Relaxed structures from a DFT study of Mo on Si's site in Si (Fd-3m)

They can include metastable forms and reference structures, such as a clean host or a free molecule. Learned potentials proposed many of the starting structures, and made any amorphous part.

A periodic cell (MoSi53, charge +1, net moment 1 μB), relaxed in HSE06:
54
Lattice="8.1665 -8.1665 0 8.1665 0 8.1665 0 -8.1665 8.1665" pbc="T T T"
Mo 8.541 -7.784 1.178
Si 7.468 -5.844 2.093
Si 4.775 -3.387 2.063
Si 2.308 -0.706 2.098
Si 8.846 -10.193 3.334
Si 6.15 -7.488 3.326
Si 3.398 -4.772 3.385
Si 7.521 -8.813 4.708
Si 4.745 -6.129 4.752
Si 10.222 -6.113 4.775
Si 2.039 -3.431 4.757
Si 7.478 -3.364 4.8
Si 4.799 -0.688 4.798
Si 6.15 -10.18 6.063
Si 11.555 -10.219 6.11
Si 8.857 -7.478 6.115
Si 6.116 -4.778 6.11
Si 8.834 -12.988 6.169
Si 3.345 -7.494 6.167
Si 7.508 -11.524 7.44
Si 4.806 -8.822 7.441
Si 7.469 -0.697 7.439
Si 10.212 -8.845 7.463
Si 7.489 -6.123 7.462
Si 12.925 -6.126 7.467
Si 4.678 -3.489 7.454
Si 10.207 -3.409 7.469
Si 1.824 -6.333 7.664
Si 11.477 -13.021 8.832
Si 6.086 -12.852 8.766
Si 14.24 -10.263 8.761
Si 3.476 -10.241 8.767
Si 8.853 -10.191 8.84
Si 6.142 -7.479 8.84
Si 11.565 -7.48 8.828
Si 8.852 -4.769 8.828
Si 12.944 -8.857 10.137
Si 7.477 -3.392 10.14
Si 10.237 -11.54 10.177
Si 7.499 -8.834 10.196
Si 4.789 -6.1 10.177
Si 10.206 -6.128 10.188
Si 14.31 -12.903 11.545
Si 11.6 -10.187 11.546
Si 11.669 -15.588 11.637
Si 8.919 -12.826 11.642
Si 6.147 -10.184 11.573
Si 8.852 -7.479 11.565
Si 12.945 -11.556 12.901
Si 10.223 -8.842 12.902
Si 7.487 -6.111 12.903
Si 14.309 -15.624 14.287
Si 11.589 -12.909 14.281
Si 8.881 -10.189 14.288

A periodic cell (MoSi53, net moment 2 μB), relaxed in HSE06:
54
Lattice="8.1665 -8.1665 0 8.1665 0 8.1665 0 -8.1665 8.1665" pbc="T T T"
Si 4.765 -3.402 2.035
Si 7.403 -6.03 2.115
Si 2.136 -0.766 2.117
Si 8.832 -10.23 3.418
Si 6.103 -7.496 3.419
Si 3.401 -4.764 3.406
Si 7.489 -8.842 4.759
Si 4.749 -6.133 4.77
Si 10.209 -6.126 4.763
Si 2.032 -3.416 4.771
Si 7.496 -3.39 4.768
Si 4.777 -0.671 4.768
Si 8.841 -12.941 6.126
Si 6.125 -10.204 6.118
Si 11.572 -10.21 6.118
Si 3.39 -7.486 6.126
Si 8.847 -7.484 6.127
Si 6.122 -4.762 6.118
Si 7.49 -0.679 7.442
Si 7.495 -11.56 7.468
Si 4.77 -8.835 7.468
Si 10.213 -8.849 7.475
Si 2.022 -6.14 7.465
Si 7.484 -6.119 7.475
Si 12.926 -6.131 7.471
Si 4.761 -3.405 7.476
Si 10.204 -3.409 7.47
Si 6.111 -12.912 8.813
Si 11.56 -12.939 8.811
Si 3.421 -10.223 8.813
Si 8.849 -10.205 8.845
Si 14.294 -10.205 8.811
Si 6.127 -7.484 8.844
Si 11.569 -7.486 8.845
Si 8.847 -4.764 8.845
Mo 8.83 -15.672 9.001
Si 10.219 -11.572 10.183
Si 7.488 -8.845 10.2
Si 12.94 -8.85 10.183
Si 4.759 -6.115 10.182
Si 10.21 -6.123 10.201
Si 7.48 -3.394 10.183
Si 11.595 -15.633 11.586
Si 8.87 -12.906 11.585
Si 14.291 -12.927 11.551
Si 6.128 -10.205 11.571
Si 11.574 -10.206 11.551
Si 8.848 -7.484 11.566
Si 12.933 -11.566 12.912
Si 10.217 -8.848 12.911
Si 7.484 -6.117 12.91
Si 14.3 -15.642 14.286
Si 11.574 -12.929 14.285
Si 8.862 -10.201 14.285

A periodic cell (MoSi53, charge -1, net moment 1 μB), relaxed in HSE06:
54
Lattice="8.1665 -8.1665 0 8.1665 0 8.1665 0 -8.1665 8.1665" pbc="T T T"
Si 4.769 -3.396 2.01
Si 7.438 -6.069 2.051
Si 2.098 -0.736 2.059
Si 8.865 -10.217 3.413
Si 6.127 -7.474 3.406
Si 3.413 -4.757 3.398
Si 7.497 -8.84 4.745
Si 10.206 -6.119 4.744
Si 4.765 -6.131 4.759
Si 2.037 -3.414 4.766
Si 7.505 -3.382 4.761
Si 4.773 -0.659 4.755
Si 8.868 -12.943 6.124
Si 6.135 -10.201 6.11
Si 11.579 -10.205 6.114
Si 3.4 -7.469 6.114
Si 8.852 -7.48 6.119
Si 6.128 -4.752 6.114
Si 7.501 -11.566 7.457
Si 4.769 -8.834 7.457
Si 10.216 -8.844 7.474
Si 2.048 -6.136 7.472
Si 7.488 -6.116 7.473
Si 12.934 -6.126 7.459
Si 4.772 -3.394 7.48
Si 10.203 -3.394 7.458
Si 7.496 -0.65 7.472
Si 6.121 -12.917 8.812
Si 11.569 -12.926 8.812
Si 3.415 -10.211 8.811
Si 8.851 -10.209 8.841
Si 14.306 -10.197 8.814
Si 6.121 -7.479 8.84
Si 11.581 -7.481 8.842
Si 8.851 -4.752 8.841
Mo 8.857 -15.65 8.944
Si 10.214 -11.577 10.19
Si 7.488 -8.841 10.194
Si 12.953 -8.843 10.19
Si 4.752 -6.115 10.189
Si 10.214 -6.118 10.196
Si 7.492 -3.382 10.192
Si 14.298 -12.927 11.548
Si 11.572 -10.199 11.548
Si 11.574 -15.65 11.569
Si 8.84 -12.917 11.571
Si 6.125 -10.203 11.564
Si 8.851 -7.481 11.565
Si 12.935 -11.563 12.907
Si 10.218 -8.846 12.916
Si 7.487 -6.112 12.916
Si 14.302 -15.653 14.281
Si 11.568 -12.927 14.277
Si 8.838 -10.185 14.291

A periodic cell (MoSi53, charge -2), relaxed in HSE06:
54
Lattice="8.1665 -8.1665 0 8.1665 0 8.1665 0 -8.1665 8.1665" pbc="T T T"
Si 7.502 -6.16 2.031
Si 4.758 -3.409 1.992
Si 2.005 -0.663 2.03
Si 8.852 -10.204 3.398
Si 6.129 -7.48 3.398
Si 3.405 -4.761 3.395
Si 4.761 -6.144 4.742
Si 10.204 -6.129 4.749
Si 2.02 -3.408 4.744
Si 7.497 -3.409 4.744
Si 4.755 -0.671 4.741
Si 7.476 -8.857 4.751
Si 8.861 -12.932 6.117
Si 6.119 -10.214 6.128
Si 11.566 -10.217 6.108
Si 3.405 -7.47 6.115
Si 8.84 -7.492 6.12
Si 6.117 -4.767 6.109
Si 7.479 -11.591 7.472
Si 4.742 -8.854 7.471
Si 10.203 -8.859 7.477
Si 2.066 -6.104 7.454
Si 7.475 -6.128 7.478
Si 12.938 -6.131 7.472
Si 4.76 -3.406 7.472
Si 10.202 -3.394 7.473
Si 7.458 -0.703 7.466
Mo 8.845 -15.653 8.808
Si 11.572 -12.927 8.81
Si 8.841 -10.229 8.846
Si 14.278 -10.221 8.813
Si 6.104 -7.492 8.846
Si 11.572 -7.494 8.844
Si 8.84 -4.759 8.845
Si 6.135 -12.956 8.858
Si 3.378 -10.198 8.859
Si 10.208 -11.595 10.198
Si 7.476 -8.857 10.198
Si 12.941 -8.857 10.198
Si 4.737 -6.125 10.197
Si 10.204 -6.13 10.2
Si 7.475 -3.392 10.198
Si 11.548 -15.671 11.56
Si 8.829 -12.951 11.562
Si 14.289 -12.943 11.561
Si 6.109 -10.224 11.562
Si 11.556 -10.21 11.561
Si 8.839 -7.494 11.574
Si 12.922 -11.577 12.919
Si 10.205 -8.854 12.935
Si 7.478 -6.13 12.935
Si 14.278 -15.68 14.285
Si 11.558 -12.94 14.296
Si 8.821 -10.217 14.288

A periodic cell (MoSi53, charge +2), relaxed in HSE06:
54
Lattice="8.1665 -8.1665 0 8.1665 0 8.1665 0 -8.1665 8.1665" pbc="T T T"
Mo 8.403 -7.924 1.188
Si 7.46 -5.883 2.054
Si 4.762 -3.402 2.077
Si 2.279 -0.709 2.052
Si 8.85 -10.183 3.371
Si 6.15 -7.48 3.372
Si 3.39 -4.775 3.406
Si 7.515 -8.817 4.746
Si 4.737 -6.108 4.789
Si 10.217 -6.118 4.764
Si 2.055 -3.431 4.79
Si 7.465 -3.391 4.761
Si 4.774 -0.7 4.76
Si 6.14 -10.191 6.083
Si 11.568 -10.2 6.125
Si 8.863 -7.471 6.125
Si 6.132 -4.764 6.127
Si 8.832 -13.004 6.192
Si 3.328 -7.494 6.191
Si 7.548 -0.621 7.296
Si 7.511 -11.534 7.453
Si 4.798 -8.819 7.451
Si 10.215 -8.839 7.473
Si 7.495 -6.119 7.472
Si 12.91 -6.125 7.464
Si 4.758 -3.406 7.459
Si 10.211 -3.426 7.464
Si 1.754 -6.405 7.714
Si 11.505 -12.994 8.822
Si 6.068 -12.852 8.758
Si 3.48 -10.262 8.757
Si 8.858 -10.193 8.84
Si 14.342 -10.16 8.847
Si 6.139 -7.474 8.838
Si 11.567 -7.476 8.836
Si 8.858 -4.768 8.836
Si 10.243 -11.544 10.167
Si 7.501 -8.831 10.184
Si 12.94 -8.826 10.18
Si 4.787 -6.091 10.168
Si 10.209 -6.125 10.196
Si 7.508 -3.395 10.179
Si 14.302 -12.906 11.547
Si 11.593 -10.197 11.549
Si 11.647 -15.585 11.601
Si 8.919 -12.85 11.605
Si 6.146 -10.186 11.553
Si 8.851 -7.481 11.558
Si 12.946 -11.554 12.902
Si 10.235 -8.827 12.895
Si 7.503 -6.099 12.894
Si 14.263 -15.594 14.227
Si 8.911 -10.238 14.227
Si 11.587 -12.915 14.263

A periodic cell (MoSi53, charge +1, net moment 3 μB), relaxed in HSE06:
54
Lattice="8.1665 -8.1665 0 8.1665 0 8.1665 0 -8.1665 8.1665" pbc="T T T"
Si 7.384 -6.007 2.129
Si 4.766 -3.401 2.05
Si 2.159 -0.785 2.13
Si 8.836 -10.235 3.419
Si 6.096 -7.491 3.419
Si 3.397 -4.768 3.396
Si 7.486 -8.843 4.762
Si 4.745 -6.124 4.783
Si 10.214 -6.122 4.764
Si 2.041 -3.418 4.783
Si 7.489 -3.388 4.778
Si 4.781 -0.678 4.778
Si 8.837 -12.939 6.117
Si 6.124 -10.207 6.105
Si 11.57 -10.206 6.115
Si 3.392 -7.493 6.117
Si 8.849 -7.484 6.111
Si 6.125 -4.763 6.115
Si 7.482 -0.687 7.434
Si 7.486 -11.56 7.47
Si 4.771 -8.844 7.47
Si 10.208 -8.843 7.487
Si 2.025 -6.137 7.463
Si 7.489 -6.124 7.486
Si 12.928 -6.123 7.472
Si 4.759 -3.406 7.482
Si 10.212 -3.407 7.472
Si 6.1 -12.901 8.812
Si 11.56 -12.938 8.809
Si 3.432 -10.233 8.812
Si 8.846 -10.21 8.831
Si 14.291 -10.208 8.807
Si 6.123 -7.487 8.831
Si 11.574 -7.481 8.831
Si 8.85 -4.758 8.831
Mo 8.824 -15.678 9.019
Si 10.217 -11.569 10.192
Si 7.489 -8.844 10.204
Si 12.94 -8.847 10.192
Si 4.761 -6.118 10.192
Si 10.208 -6.124 10.203
Si 7.484 -3.395 10.193
Si 14.29 -12.925 11.541
Si 11.576 -10.207 11.541
Si 11.603 -15.636 11.588
Si 8.868 -12.898 11.586
Si 6.133 -10.201 11.564
Si 8.848 -7.485 11.556
Si 12.932 -11.567 12.913
Si 10.218 -8.851 12.912
Si 7.481 -6.115 12.912
Si 14.297 -15.638 14.278
Si 11.575 -12.926 14.276
Si 8.864 -10.204 14.277

A periodic cell (MoSi53, charge +1, net moment 1 μB), relaxed in DD-RSH-CAM:
54
Lattice="8.1665 -8.1665 0 8.1665 0 8.1665 0 -8.1665 8.1665" pbc="T T T"
Mo 8.538 -7.787 1.181
Si 7.471 -5.845 2.092
Si 4.775 -3.388 2.065
Si 2.307 -0.704 2.096
Si 8.848 -10.192 3.333
Si 6.151 -7.486 3.325
Si 3.397 -4.772 3.386
Si 7.522 -8.812 4.705
Si 4.744 -6.13 4.753
Si 10.222 -6.114 4.775
Si 2.038 -3.432 4.758
Si 7.478 -3.364 4.8
Si 4.799 -0.687 4.799
Si 6.151 -10.178 6.061
Si 11.555 -10.22 6.11
Si 8.856 -7.479 6.115
Si 6.115 -4.779 6.11
Si 8.835 -12.991 6.171
Si 3.342 -7.492 6.17
Si 7.509 -11.524 7.439
Si 4.806 -8.821 7.44
Si 7.472 -0.694 7.441
Si 10.212 -8.845 7.463
Si 7.489 -6.122 7.462
Si 12.925 -6.127 7.467
Si 4.676 -3.491 7.454
Si 10.206 -3.409 7.469
Si 1.816 -6.341 7.671
Si 11.474 -13.024 8.829
Si 6.087 -12.851 8.765
Si 14.24 -10.263 8.758
Si 3.477 -10.241 8.766
Si 8.853 -10.191 8.84
Si 6.142 -7.479 8.841
Si 11.565 -7.48 8.828
Si 8.852 -4.769 8.829
Si 12.945 -8.857 10.136
Si 7.477 -3.39 10.139
Si 10.239 -11.54 10.175
Si 7.499 -8.834 10.196
Si 4.788 -6.098 10.175
Si 10.206 -6.128 10.188
Si 14.311 -12.902 11.544
Si 11.601 -10.186 11.546
Si 11.669 -15.587 11.637
Si 8.92 -12.825 11.642
Si 6.147 -10.184 11.574
Si 8.852 -7.479 11.566
Si 12.945 -11.556 12.9
Si 10.224 -8.842 12.902
Si 7.487 -6.11 12.903
Si 14.31 -15.624 14.288
Si 11.59 -12.909 14.281
Si 8.88 -10.188 14.288

A periodic cell (MoSi53, net moment 2 μB), relaxed in DD-RSH-CAM:
54
Lattice="8.1665 -8.1665 0 8.1665 0 8.1665 0 -8.1665 8.1665" pbc="T T T"
Si 4.765 -3.402 2.035
Si 7.402 -6.028 2.115
Si 2.137 -0.767 2.117
Si 8.832 -10.229 3.418
Si 6.103 -7.496 3.419
Si 3.401 -4.765 3.407
Si 7.49 -8.841 4.759
Si 4.749 -6.134 4.77
Si 10.209 -6.126 4.763
Si 2.032 -3.416 4.771
Si 7.496 -3.389 4.768
Si 4.778 -0.67 4.768
Si 8.842 -12.942 6.127
Si 6.125 -10.204 6.118
Si 11.572 -10.21 6.118
Si 3.388 -7.485 6.128
Si 8.847 -7.484 6.128
Si 6.122 -4.762 6.118
Si 7.494 -0.676 7.444
Si 7.496 -11.559 7.467
Si 4.77 -8.835 7.467
Si 10.213 -8.849 7.475
Si 2.016 -6.145 7.468
Si 7.484 -6.119 7.475
Si 12.926 -6.132 7.47
Si 4.761 -3.405 7.476
Si 10.204 -3.41 7.47
Si 6.11 -12.911 8.812
Si 11.558 -12.941 8.808
Si 3.421 -10.223 8.812
Si 8.85 -10.206 8.845
Si 14.296 -10.203 8.809
Si 6.127 -7.483 8.845
Si 11.569 -7.486 8.845
Si 8.846 -4.764 8.846
Mo 8.828 -15.673 9.009
Si 10.22 -11.573 10.182
Si 12.941 -8.85 10.182
Si 7.488 -8.845 10.2
Si 4.758 -6.114 10.181
Si 10.209 -6.123 10.2
Si 7.479 -3.393 10.182
Si 11.595 -15.632 11.585
Si 8.871 -12.905 11.585
Si 14.291 -12.926 11.55
Si 6.129 -10.204 11.572
Si 11.575 -10.206 11.55
Si 8.848 -7.484 11.567
Si 12.933 -11.566 12.911
Si 10.218 -8.848 12.911
Si 7.483 -6.116 12.91
Si 14.301 -15.642 14.286
Si 11.574 -12.929 14.285
Si 8.862 -10.2 14.286

A periodic cell (MoSi53, charge -1, net moment 1 μB), relaxed in DD-RSH-CAM:
54
Lattice="8.1665 -8.1665 0 8.1665 0 8.1665 0 -8.1665 8.1665" pbc="T T T"
Si 7.438 -6.07 2.048
Si 4.769 -3.396 2.009
Si 2.099 -0.735 2.057
Si 8.865 -10.217 3.413
Si 6.129 -7.476 3.405
Si 3.413 -4.757 3.399
Si 7.499 -8.84 4.746
Si 10.205 -6.119 4.745
Si 4.766 -6.132 4.758
Si 2.036 -3.415 4.767
Si 7.507 -3.381 4.761
Si 4.773 -0.658 4.755
Si 8.869 -12.946 6.127
Si 6.135 -10.201 6.11
Si 11.579 -10.205 6.114
Si 3.4 -7.47 6.113
Si 8.852 -7.48 6.121
Si 6.128 -4.752 6.114
Si 7.502 -11.566 7.456
Si 4.769 -8.833 7.456
Si 10.217 -8.844 7.474
Si 2.045 -6.144 7.475
Si 7.488 -6.115 7.473
Si 12.933 -6.126 7.458
Si 4.772 -3.394 7.48
Si 10.202 -3.395 7.457
Si 7.498 -0.641 7.475
Si 6.121 -12.917 8.81
Si 11.566 -12.927 8.809
Si 3.415 -10.211 8.809
Si 8.851 -10.209 8.841
Si 14.309 -10.196 8.812
Si 6.121 -7.478 8.841
Si 11.581 -7.482 8.843
Si 8.851 -4.753 8.842
Mo 8.858 -15.651 8.951
Si 10.215 -11.577 10.19
Si 7.488 -8.841 10.194
Si 12.955 -8.844 10.188
Si 4.75 -6.113 10.187
Si 10.214 -6.119 10.197
Si 7.492 -3.382 10.191
Si 14.298 -12.927 11.548
Si 11.573 -10.199 11.547
Si 11.572 -15.647 11.569
Si 8.839 -12.918 11.57
Si 6.125 -10.204 11.565
Si 8.851 -7.481 11.566
Si 12.935 -11.563 12.906
Si 10.218 -8.847 12.916
Si 7.488 -6.111 12.916
Si 14.303 -15.652 14.281
Si 11.567 -12.927 14.277
Si 8.836 -10.182 14.294

A periodic cell (MoSi53, charge -2), relaxed in DD-RSH-CAM:
54
Lattice="8.1665 -8.1665 0 8.1665 0 8.1665 0 -8.1665 8.1665" pbc="T T T"
Si 7.504 -6.162 2.028
Si 4.758 -3.409 1.99
Si 2.003 -0.661 2.027
Si 8.852 -10.203 3.397
Si 6.13 -7.48 3.398
Si 3.406 -4.76 3.396
Si 4.76 -6.144 4.742
Si 10.204 -6.129 4.75
Si 2.019 -3.408 4.744
Si 7.498 -3.408 4.744
Si 4.755 -0.67 4.741
Si 7.477 -8.856 4.752
Si 8.861 -12.933 6.119
Si 6.118 -10.214 6.129
Si 11.565 -10.217 6.108
Si 3.403 -7.469 6.117
Si 8.84 -7.492 6.121
Si 6.117 -4.767 6.108
Si 7.479 -11.591 7.471
Si 4.742 -8.853 7.47
Si 10.204 -8.859 7.477
Si 2.063 -6.108 7.459
Si 7.475 -6.128 7.478
Si 12.937 -6.132 7.472
Si 4.76 -3.406 7.471
Si 10.202 -3.394 7.473
Si 7.461 -0.7 7.471
Mo 8.845 -15.653 8.808
Si 11.572 -12.927 8.809
Si 8.841 -10.229 8.847
Si 14.278 -10.221 8.812
Si 6.104 -7.492 8.847
Si 11.572 -7.494 8.845
Si 8.84 -4.76 8.846
Si 6.136 -12.958 8.857
Si 3.377 -10.196 8.857
Si 10.209 -11.595 10.197
Si 7.476 -8.857 10.199
Si 12.942 -8.857 10.198
Si 4.737 -6.125 10.197
Si 10.204 -6.129 10.201
Si 7.475 -3.392 10.197
Si 11.546 -15.671 11.56
Si 8.829 -12.953 11.561
Si 14.289 -12.943 11.56
Si 6.108 -10.225 11.563
Si 11.556 -10.209 11.561
Si 8.839 -7.494 11.575
Si 12.922 -11.577 12.918
Si 10.205 -8.854 12.935
Si 7.478 -6.129 12.935
Si 14.279 -15.68 14.287
Si 11.559 -12.94 14.296
Si 8.821 -10.216 14.29

A periodic cell (MoSi53, charge +2), relaxed in DD-RSH-CAM:
54
Lattice="8.1665 -8.1665 0 8.1665 0 8.1665 0 -8.1665 8.1665" pbc="T T T"
Mo 8.402 -7.926 1.193
Si 7.461 -5.884 2.052
Si 4.762 -3.402 2.078
Si 2.278 -0.708 2.05
Si 8.852 -10.183 3.371
Si 6.15 -7.478 3.371
Si 3.39 -4.776 3.408
Si 7.517 -8.816 4.742
Si 4.736 -6.109 4.79
Si 10.216 -6.119 4.763
Si 2.054 -3.433 4.792
Si 7.464 -3.391 4.762
Si 4.774 -0.7 4.76
Si 6.142 -10.19 6.08
Si 11.568 -10.201 6.125
Si 8.863 -7.472 6.125
Si 6.131 -4.764 6.127
Si 8.832 -13.007 6.195
Si 3.326 -7.494 6.194
Si 7.553 -0.617 7.301
Si 7.512 -11.532 7.452
Si 4.799 -8.819 7.45
Si 10.215 -8.839 7.473
Si 7.495 -6.118 7.472
Si 12.911 -6.126 7.464
Si 4.758 -3.407 7.46
Si 10.21 -3.425 7.464
Si 1.744 -6.414 7.72
Si 11.501 -12.998 8.817
Si 6.069 -12.851 8.757
Si 3.481 -10.262 8.756
Si 8.859 -10.193 8.84
Si 14.344 -10.158 8.842
Si 6.14 -7.473 8.839
Si 11.567 -7.476 8.837
Si 8.858 -4.768 8.836
Si 10.245 -11.545 10.166
Si 7.501 -8.831 10.185
Si 12.943 -8.825 10.179
Si 4.786 -6.089 10.166
Si 10.209 -6.125 10.196
Si 7.509 -3.392 10.177
Si 14.302 -12.905 11.546
Si 11.595 -10.196 11.547
Si 11.647 -15.585 11.6
Si 8.919 -12.85 11.604
Si 6.146 -10.186 11.553
Si 8.851 -7.481 11.559
Si 12.946 -11.554 12.902
Si 10.236 -8.826 12.895
Si 7.503 -6.098 12.894
Si 14.265 -15.595 14.228
Si 8.91 -10.236 14.228
Si 11.587 -12.915 14.263

A periodic cell (MoSi53, charge +1, net moment 3 μB), relaxed in DD-RSH-CAM:
54
Lattice="8.1665 -8.1665 0 8.1665 0 8.1665 0 -8.1665 8.1665" pbc="T T T"
Si 7.381 -6.003 2.129
Si 4.766 -3.401 2.051
Si 2.164 -0.789 2.13
Si 8.835 -10.234 3.418
Si 6.096 -7.492 3.418
Si 3.396 -4.769 3.396
Si 7.486 -8.842 4.762
Si 4.745 -6.125 4.783
Si 10.213 -6.123 4.764
Si 2.04 -3.419 4.783
Si 7.49 -3.388 4.779
Si 4.782 -0.678 4.779
Si 8.837 -12.941 6.118
Si 6.124 -10.207 6.104
Si 11.57 -10.206 6.115
Si 3.39 -7.492 6.119
Si 8.849 -7.484 6.112
Si 6.125 -4.764 6.116
Si 7.487 -0.683 7.437
Si 7.487 -11.558 7.469
Si 4.772 -8.843 7.469
Si 10.209 -8.843 7.486
Si 2.019 -6.143 7.467
Si 7.489 -6.124 7.486
Si 12.927 -6.124 7.471
Si 4.759 -3.406 7.482
Si 10.211 -3.409 7.471
Si 6.099 -12.899 8.809
Si 11.558 -12.94 8.806
Si 3.434 -10.235 8.809
Si 8.846 -10.21 8.832
Si 14.293 -10.207 8.805
Si 6.123 -7.487 8.832
Si 11.574 -7.482 8.832
Si 8.85 -4.759 8.832
Mo 8.823 -15.679 9.03
Si 10.218 -11.57 10.19
Si 7.489 -8.844 10.203
Si 12.94 -8.847 10.191
Si 4.76 -6.117 10.19
Si 10.207 -6.125 10.203
Si 7.483 -3.394 10.191
Si 14.29 -12.924 11.541
Si 11.577 -10.207 11.541
Si 11.603 -15.635 11.587
Si 8.869 -12.898 11.586
Si 6.134 -10.2 11.564
Si 8.848 -7.485 11.556
Si 12.932 -11.567 12.913
Si 10.219 -8.851 12.911
Si 7.481 -6.115 12.911
Si 14.299 -15.638 14.279
Si 11.575 -12.926 14.276
Si 8.865 -10.203 14.278
